Relaxed structures: SrMgGa4

Films of SrMgGa4 with (11-20) faces were cut to different thicknesses. Each has the bulk's composition, and bare surfaces. The in-plane lattice was held at the bulk's, and all atoms relaxed.

SrMgGa4 (P-6m2), relaxed in r2SCAN+D3(BJ):
{"group": "P-6m2", "cell": {"a": 4.373, "c": 7.481}, "sites": [["Ga", "2h", "1/3", "2/3", 0.2416], ["Ga", "2i", "2/3", "1/3", 0.3152], ["Mg", "1b", 0, 0, 0.5], ["Sr", "1a", 0, 0, 0]]}

The (11-20) surface of SrMgGa4 (P-6m2), 4.4 Å film, relaxed in r2SCAN:
12
Lattice="7.5952 0 0 0 7.6056 0 0 0 15.2068" pbc="T T F"
Ga 2.401 1.268 6.447
Ga 5.194 1.268 6.447
Mg 3.798 3.803 6.437
Ga 2.401 6.337 6.447
Ga 5.194 6.337 6.447
Sr 0 3.803 6.718
Sr 0 0 8.489
Mg 3.798 0 8.769
Ga 2.401 2.534 8.76
Ga 5.194 2.534 8.76
Ga 2.401 5.071 8.76
Ga 5.194 5.071 8.76

The (11-20) surface of SrMgGa4 (P-6m2), 4.4 Å film, relaxed in PBEsol:
12
Lattice="7.3281 0 0 0 7.64 0 0 0 15.2068" pbc="T T F"
Ga 2.303 1.277 6.429
Ga 5.025 1.277 6.429
Mg 3.664 3.82 6.372
Ga 2.303 6.363 6.429
Ga 5.025 6.363 6.429
Sr 0 3.821 6.691
Sr 0 0 8.516
Mg 3.664 0 8.835
Ga 2.303 2.543 8.777
Ga 5.025 2.543 8.777
Ga 2.303 5.097 8.777
Ga 5.025 5.097 8.777

The (11-20) surface of SrMgGa4 (P-6m2), 4.4 Å film, relaxed in r2SCAN+D3(BJ):
12
Lattice="7.4815 0 0 0 7.5746 0 0 0 15.2068" pbc="T T F"
Ga 2.355 1.266 6.442
Ga 5.127 1.266 6.442
Mg 3.741 3.787 6.428
Ga 2.355 6.309 6.442
Ga 5.127 6.309 6.442
Sr 0 3.787 6.685
Sr 0 0 8.522
Mg 3.741 0 8.779
Ga 2.355 2.521 8.765
Ga 5.127 2.521 8.765
Ga 2.355 5.053 8.765
Ga 5.127 5.053 8.765

The (11-20) surface of SrMgGa4 (P-6m2), 6.6 Å film, relaxed in r2SCAN:
18
Lattice="7.5952 0 0 0 7.6056 0 0 0 17.4136" pbc="T T F"
Ga 2.468 1.286 6.44
Ga 5.127 1.286 6.44
Sr 0 3.802 6.366
Ga 2.468 6.319 6.44
Ga 5.127 6.319 6.44
Mg 3.798 3.803 6.764
Sr 0 0.001 8.707
Mg 3.798 0 8.707
Ga 1.928 2.504 8.707
Ga 5.667 2.504 8.707
Ga 1.925 5.102 8.707
Ga 5.67 5.102 8.707
Mg 3.798 3.803 10.65
Ga 2.468 1.286 10.974
Ga 5.127 1.286 10.974
Sr 0 3.802 11.047
Ga 2.468 6.319 10.973
Ga 5.127 6.319 10.973

The (11-20) surface of SrMgGa4 (P-6m2), 6.6 Å film, relaxed in PBEsol:
18
Lattice="7.3281 0 0 0 7.64 0 0 0 17.4136" pbc="T T F"
Sr 0 3.819 6.317
Ga 2.344 1.293 6.45
Ga 4.984 1.293 6.45
Ga 2.344 6.347 6.451
Ga 4.984 6.347 6.451
Mg 3.664 3.821 6.7
Sr 0 0.001 8.707
Mg 3.664 0 8.707
Ga 1.833 2.519 8.707
Ga 5.495 2.519 8.707
Ga 1.829 5.122 8.707
Ga 5.499 5.122 8.707
Mg 3.664 3.821 10.713
Ga 2.344 1.293 10.964
Ga 4.984 1.293 10.964
Ga 2.344 6.347 10.963
Ga 4.984 6.347 10.963
Sr 0 3.819 11.096

The (11-20) surface of SrMgGa4 (P-6m2), 6.6 Å film, relaxed in r2SCAN+D3(BJ):
18
Lattice="7.4815 0 0 0 7.5746 0 0 0 17.4136" pbc="T T F"
Sr 0 3.787 6.331
Ga 2.416 1.284 6.444
Ga 5.066 1.284 6.444
Ga 2.416 6.291 6.444
Ga 5.066 6.291 6.444
Mg 3.741 3.787 6.741
Sr 0 0 8.707
Mg 3.741 0 8.707
Ga 1.893 2.496 8.707
Ga 5.589 2.496 8.707
Ga 1.891 5.079 8.707
Ga 5.59 5.079 8.707
Mg 3.741 3.787 10.673
Ga 2.416 1.284 10.97
Ga 5.066 1.284 10.97
Ga 2.416 6.291 10.969
Ga 5.066 6.291 10.969
Sr 0 3.787 11.083

The (11-20) surface of SrMgGa4 (P-6m2), 11.0 Å film, relaxed in r2SCAN:
30
Lattice="7.5952 0 0 0 7.6056 0 0 0 21.8271" pbc="T T F"
Ga 2.452 1.296 6.399
Ga 5.143 1.296 6.399
Sr 0 3.789 6.372
Ga 2.45 6.332 6.411
Ga 5.145 6.332 6.411
Mg 3.798 3.848 6.597
Sr 0 0.051 8.353
Ga 1.91 5.09 8.645
Ga 5.686 5.09 8.645
Ga 2.359 2.503 8.76
Ga 5.236 2.503 8.76
Mg 3.798 7.563 8.768
Ga 1.641 1.203 10.914
Ga 5.955 1.203 10.914
Mg 3.798 3.768 10.914
Sr 0 3.888 10.914
Ga 2.383 6.318 10.914
Ga 5.212 6.318 10.914
Ga 2.359 2.503 13.067
Ga 5.236 2.503 13.067
Mg 3.798 7.563 13.059
Ga 1.91 5.09 13.182
Ga 5.686 5.09 13.182
Sr 0 0.051 13.474
Mg 3.798 3.848 15.23
Ga 2.452 1.296 15.428
Ga 5.143 1.296 15.428
Ga 2.45 6.332 15.416
Ga 5.145 6.332 15.416
Sr 0 3.789 15.455

The (11-20) surface of SrMgGa4 (P-6m2), 11.0 Å film, relaxed in PBEsol:
30
Lattice="7.3281 0 0 0 7.64 0 0 0 21.8271" pbc="T T F"
Ga 2.308 1.289 6.397
Ga 5.02 1.289 6.397
Mg 3.664 3.805 6.446
Ga 2.328 6.355 6.383
Ga 5 6.355 6.383
Sr 0 3.825 6.498
Sr 0 7.573 8.389
Ga 2.156 2.501 8.72
Ga 5.172 2.501 8.72
Ga 2.214 5.098 8.678
Ga 5.114 5.098 8.678
Mg 3.664 0.083 8.786
Ga 1.495 1.258 10.914
Ga 5.834 1.258 10.914
Mg 3.664 3.649 10.914
Sr 0 4.038 10.914
Ga 2.267 6.426 10.914
Ga 5.061 6.426 10.914
Mg 3.664 0.083 13.041
Ga 2.156 2.501 13.107
Ga 5.172 2.501 13.107
Ga 2.214 5.098 13.149
Ga 5.114 5.098 13.149
Sr 0 7.573 13.438
Sr 0 3.825 15.329
Ga 2.308 1.289 15.43
Ga 5.02 1.289 15.43
Mg 3.664 3.805 15.381
Ga 2.328 6.355 15.444
Ga 5 6.355 15.444

The (11-20) surface of SrMgGa4 (P-6m2), 11.0 Å film, relaxed in r2SCAN+D3(BJ):
30
Lattice="7.4815 0 0 0 7.5746 0 0 0 21.8271" pbc="T T F"
Ga 2.396 1.292 6.403
Ga 5.086 1.292 6.403
Sr 0 3.771 6.355
Ga 2.397 6.307 6.421
Ga 5.084 6.307 6.421
Mg 3.741 3.831 6.597
Sr 0 0.059 8.37
Ga 1.858 5.068 8.65
Ga 5.623 5.068 8.65
Ga 2.319 2.493 8.765
Ga 5.162 2.493 8.765
Mg 3.741 7.532 8.773
Ga 1.61 1.197 10.914
Ga 5.871 1.197 10.914
Mg 3.741 3.756 10.914
Sr 0 3.863 10.914
Ga 2.335 6.288 10.914
Ga 5.146 6.288 10.914
Ga 2.319 2.493 13.062
Ga 5.162 2.493 13.062
Mg 3.741 7.532 13.054
Ga 1.858 5.068 13.177
Ga 5.623 5.068 13.177
Sr 0 0.059 13.457
Mg 3.741 3.831 15.23
Ga 2.396 1.292 15.424
Ga 5.086 1.292 15.424
Ga 2.397 6.307 15.406
Ga 5.084 6.307 15.406
Sr 0 3.771 15.472
